Relaxed structures: LiZnP

A uniaxial stress strained LiZnP along [110]. Positive strain is tensile. The atoms and the rest of the lattice relaxed, so that the only stress is the imposed one.

LiZnP (F-43m), +0.75% uniaxial strain along [110], relaxed in PBEsol (VASP):
{"group": "Imm2", "cell": {"a": 4.008, "b": 4.042, "c": 5.664}, "sites": [["Li", "2b", 0, 0.5, 0.2492], ["P", "2a", 0, 0, 0.0003], ["Zn", "2b", 0, 0.5, 0.7505]]}

LiZnP (F-43m), +0.75% uniaxial strain along [110], relaxed in PBE (GPAW):
{"group": "Imm2", "cell": {"a": 4.065, "b": 4.1, "c": 5.744}, "sites": [["Li", "2b", 0, 0.5, 0.7508], ["P", "2a", 0, 0, 0.9997], ["Zn", "2b", 0, 0.5, 0.2496]]}

LiZnP (F-43m), +0.75% uniaxial strain along [110], relaxed in SCAN (GPAW):
{"group": "Imm2", "cell": {"a": 4.023, "b": 4.057, "c": 5.685}, "sites": [["Li", "2b", 0, 0.5, 0.2492], ["P", "2a", 0, 0, 0.0004], ["Zn", "2b", 0, 0.5, 0.7504]]}

LiZnP (F-43m), +1.5% uniaxial strain along [110], relaxed in PBEsol (VASP):
{"group": "Imm2", "cell": {"a": 4.005, "b": 4.072, "c": 5.654}, "sites": [["Li", "2b", 0, 0.5, 0.7516], ["P", "2a", 0, 0, 0.9994], ["Zn", "2b", 0, 0.5, 0.249]]}

LiZnP (F-43m), +1.5% uniaxial strain along [110], relaxed in PBE (GPAW):
{"group": "Imm2", "cell": {"a": 4.061, "b": 4.13, "c": 5.735}, "sites": [["Li", "2b", 0, 0.5, 0.2485], ["P", "2a", 0, 0, 0.0007], ["Zn", "2b", 0, 0.5, 0.7508]]}

LiZnP (F-43m), +1.5% uniaxial strain along [110], relaxed in SCAN (GPAW):
{"group": "Imm2", "cell": {"a": 4.02, "b": 4.087, "c": 5.676}, "sites": [["Li", "2b", 0, 0.5, 0.2484], ["P", "2a", 0, 0, 0.0008], ["Zn", "2b", 0, 0.5, 0.7508]]}

LiZnP (F-43m), +2.25% uniaxial strain along [110], relaxed in PBEsol (VASP):
{"group": "Imm2", "cell": {"a": 4.001, "b": 4.102, "c": 5.645}, "sites": [["Li", "2b", 0, 0.5, 0.2477], ["P", "2a", 0, 0, 0.001], ["Zn", "2b", 0, 0.5, 0.7513]]}

LiZnP (F-43m), +2.25% uniaxial strain along [110], relaxed in PBE (GPAW):
{"group": "Imm2", "cell": {"a": 4.057, "b": 4.161, "c": 5.726}, "sites": [["Li", "2b", 0, 0.5, 0.7522], ["P", "2a", 0, 0, 0.9989], ["Zn", "2b", 0, 0.5, 0.2489]]}

LiZnP (F-43m), +2.25% uniaxial strain along [110], relaxed in SCAN (GPAW):
{"group": "Imm2", "cell": {"a": 4.016, "b": 4.118, "c": 5.668}, "sites": [["Li", "2b", 0, 0.5, 0.2477], ["P", "2a", 0, 0, 0.0013], ["Zn", "2b", 0, 0.5, 0.751]]}

LiZnP (F-43m), +2.25% uniaxial strain along [110], other dimensions held, relaxed in PBEsol (VASP):
{"group": "Imm2", "cell": {"a": 4.012, "b": 4.102, "c": 5.674}, "sites": [["Li", "2b", 0, 0.5, 0.2479], ["P", "2a", 0, 0, 0.0009], ["Zn", "2b", 0, 0.5, 0.7511]]}

LiZnP (F-43m), +2.25% uniaxial strain along [110], other dimensions held, relaxed in PBE (GPAW):
{"group": "Imm2", "cell": {"a": 4.069, "b": 4.161, "c": 5.755}, "sites": [["Li", "2b", 0, 0.5, 0.7519], ["P", "2a", 0, 0, 0.999], ["Zn", "2b", 0, 0.5, 0.2491]]}

LiZnP (F-43m), +2.25% uniaxial strain along [110], other dimensions held, relaxed in SCAN (GPAW):
{"group": "Imm2", "cell": {"a": 4.027, "b": 4.118, "c": 5.695}, "sites": [["Li", "2b", 0, 0.5, 0.2479], ["P", "2a", 0, 0, 0.0012], ["Zn", "2b", 0, 0.5, 0.7509]]}
